Relaxed structures: PbSnO2Se

Hydrostatic pressure was applied to PbSnO2Se. The atoms and the lattice relaxed at each pressure.

PbSnO2Se (I4mm), at 3 GPa, relaxed in PBEsol (VASP):
{"group": "I4mm", "cell": {"a": 3.693, "c": 12.247}, "sites": [["O", "4b", 0, 0.5, 0.2615], ["Pb", "2a", 0, 0, 0.6449], ["Se", "2a", 0, 0, 0.9833], ["Sn", "2a", 0, 0, 0.3487]]}

PbSnO2Se (I4mm), at 6 GPa, relaxed in PBEsol (VASP):
{"group": "I4mm", "cell": {"a": 3.665, "c": 12.042}, "sites": [["O", "4b", 0, 0.5, 0.2611], ["Pb", "2a", 0, 0, 0.6429], ["Se", "2a", 0, 0, 0.9851], ["Sn", "2a", 0, 0, 0.3499]]}

PbSnO2Se (I4mm), at 9 GPa, relaxed in PBEsol (VASP):
{"group": "I4mm", "cell": {"a": 3.639, "c": 11.902}, "sites": [["O", "4b", 0, 0.5, 0.2608], ["Pb", "2a", 0, 0, 0.6417], ["Se", "2a", 0, 0, 0.9858], ["Sn", "2a", 0, 0, 0.3508]]}
